Relaxed structures: SrAuSi3

In SrAuSi3, one Si atom in 15 (5-fold site) was replaced by Al, Ge or As. All runs used one cell of 25 atoms, in which the atoms and the lattice relaxed.

Al substituting for Si (5-fold site) in SrAuSi3 (I4mm), 1 in 15, relaxed in r2SCAN (VASP):
{"group": "I4", "cell": {"a": 9.88, "c": 10.034}, "sites": [["Al", "2a", 0, 0, 0.1812], ["Au", "2a", 0, 0, 0.4361], ["Au", "8c", 0.1011, 0.303, 0.9319], ["Si", "4b", 0, 0.5, 0.0563], ["Si", "8c", 0.0977, 0.7995, 0.5568], ["Si", "8c", 0.1001, 0.2983, 0.6803], ["Si", "8c", 0.1039, 0.7927, 0.053], ["Sr", "2a", 0, 0, 0.8026], ["Sr", "8c", 0.1004, 0.2998, 0.2979]]}

Al substituting for Si (5-fold site) in SrAuSi3 (I4mm), 1 in 15, relaxed in PBEsol (VASP):
{"group": "I4", "cell": {"a": 9.819, "c": 9.958}, "sites": [["Al", "2a", 0, 0, 0.1826], ["Au", "2a", 0, 0, 0.437], ["Au", "8c", 0.1009, 0.3027, 0.9312], ["Si", "4b", 0, 0.5, 0.0563], ["Si", "8c", 0.0985, 0.7992, 0.557], ["Si", "8c", 0.1, 0.2989, 0.6812], ["Si", "8c", 0.1033, 0.7938, 0.0528], ["Sr", "2a", 0, 0, 0.8011], ["Sr", "8c", 0.1006, 0.2999, 0.2976]]}

Ge substituting for Si (5-fold site) in SrAuSi3 (I4mm), 1 in 15, relaxed in r2SCAN (VASP):
{"group": "I4", "cell": {"a": 9.901, "c": 9.985}, "sites": [["Au", "2a", 0, 0, 0.4418], ["Au", "8c", 0.1005, 0.3009, 0.9331], ["Ge", "2a", 0, 0, 0.1792], ["Si", "4b", 0, 0.5, 0.0553], ["Si", "8c", 0.0995, 0.7988, 0.5569], ["Si", "8c", 0.0998, 0.2992, 0.6802], ["Si", "8c", 0.1036, 0.7929, 0.0524], ["Sr", "2a", 0, 0, 0.8018], ["Sr", "8c", 0.0989, 0.2992, 0.2972]]}

Ge substituting for Si (5-fold site) in SrAuSi3 (I4mm), 1 in 15, relaxed in PBEsol (VASP):
{"group": "I4", "cell": {"a": 9.84, "c": 9.908}, "sites": [["Au", "2a", 0, 0, 0.4407], ["Au", "8c", 0.1004, 0.3008, 0.9324], ["Ge", "2a", 0, 0, 0.1799], ["Si", "4b", 0, 0.5, 0.0555], ["Si", "8c", 0.0995, 0.2995, 0.6811], ["Si", "8c", 0.1, 0.7991, 0.5569], ["Si", "8c", 0.1032, 0.7936, 0.0527], ["Sr", "2a", 0, 0, 0.8007], ["Sr", "8c", 0.0991, 0.2994, 0.297]]}

As substituting for Si (5-fold site) in SrAuSi3 (I4mm), 1 in 15, relaxed in r2SCAN (VASP):
{"group": "I4", "cell": {"a": 9.964, "c": 9.908}, "sites": [["As", "2a", 0, 0, 0.1713], ["Au", "2a", 0, 0, 0.4466], ["Au", "8c", 0.0999, 0.2997, 0.9348], ["Si", "4b", 0, 0.5, 0.055], ["Si", "8c", 0.0988, 0.298, 0.6794], ["Si", "8c", 0.101, 0.7988, 0.5568], ["Si", "8c", 0.1063, 0.7878, 0.0521], ["Sr", "2a", 0, 0, 0.8054], ["Sr", "8c", 0.097, 0.299, 0.2966]]}

As substituting for Si (5-fold site) in SrAuSi3 (I4mm), 1 in 15, relaxed in PBEsol (VASP):
{"group": "I4", "cell": {"a": 9.9, "c": 9.826}, "sites": [["As", "2a", 0, 0, 0.1728], ["Au", "2a", 0, 0, 0.4431], ["Au", "8c", 0.0998, 0.2996, 0.9342], ["Si", "4b", 0, 0.5, 0.0554], ["Si", "8c", 0.0984, 0.2982, 0.6804], ["Si", "8c", 0.1011, 0.7993, 0.5565], ["Si", "8c", 0.1057, 0.7889, 0.0529], ["Sr", "2a", 0, 0, 0.8034], ["Sr", "8c", 0.0977, 0.2997, 0.2966]]}
